Relaxed structures: InGa2P3

Hydrostatic pressure was applied to InGa2P3. The atoms and the lattice relaxed at each pressure.

InGa2P3 (Imm2), relaxed in LDA (GPAW):
{"group": "Imm2", "cell": {"a": 3.924, "b": 11.788, "c": 5.57}, "sites": [["Ga", "4d", 0, 0.3312, 0.0002], ["In", "2a", 0, 0, 0.0009], ["P", "2b", 0, 0.5, 0.2253], ["P", "4d", 0, 0.1741, 0.2617]]}

InGa2P3 (Imm2), at 2 GPa, relaxed in PBEsol (VASP):
{"group": "Imm2", "cell": {"a": 3.904, "b": 11.737, "c": 5.551}, "sites": [["Ga", "4d", 0, 0.3309, 0.0001], ["In", "2a", 0, 0, 0.0016], ["P", "2b", 0, 0.5, 0.2213], ["P", "4d", 0, 0.1754, 0.2634]]}

InGa2P3 (Imm2), at 2 GPa, relaxed in LDA (CP2K):
{"group": "Imm2", "cell": {"a": 3.881, "b": 11.67, "c": 5.52}, "sites": [["Ga", "4d", 0, 0.3309, 0.0001], ["In", "2a", 0, 0, 0.0016], ["P", "2b", 0, 0.5, 0.2214], ["P", "4d", 0, 0.1754, 0.2634]]}

InGa2P3 (Imm2), at 4 GPa, relaxed in PBEsol (VASP):
{"group": "Imm2", "cell": {"a": 3.874, "b": 11.652, "c": 5.512}, "sites": [["Ga", "4d", 0, 0.3309, 0], ["In", "2a", 0, 0, 0.002], ["P", "2b", 0, 0.5, 0.221], ["P", "4d", 0, 0.1756, 0.2635]]}

InGa2P3 (Imm2), at 4 GPa, relaxed in LDA (CP2K):
{"group": "Imm2", "cell": {"a": 3.853, "b": 11.59, "c": 5.483}, "sites": [["Ga", "4d", 0, 0.3309, 0.9999], ["In", "2a", 0, 0, 0.0021], ["P", "2b", 0, 0.5, 0.2211], ["P", "4d", 0, 0.1756, 0.2635]]}

InGa2P3 (Imm2), at 8 GPa, relaxed in PBEsol (VASP):
{"group": "Imm2", "cell": {"a": 3.823, "b": 11.505, "c": 5.443}, "sites": [["Ga", "4d", 0, 0.3309, 0.9997], ["In", "2a", 0, 0, 0.0028], ["P", "2b", 0, 0.5, 0.2205], ["P", "4d", 0, 0.1758, 0.2637]]}

InGa2P3 (Imm2), at 8 GPa, relaxed in LDA (GPAW):
{"group": "Imm2", "cell": {"a": 3.82, "b": 11.484, "c": 5.428}, "sites": [["Ga", "4d", 0, 0.3312, 0.9997], ["In", "2a", 0, 0, 0.0022], ["P", "2b", 0, 0.5, 0.2248], ["P", "4d", 0, 0.1744, 0.2618]]}
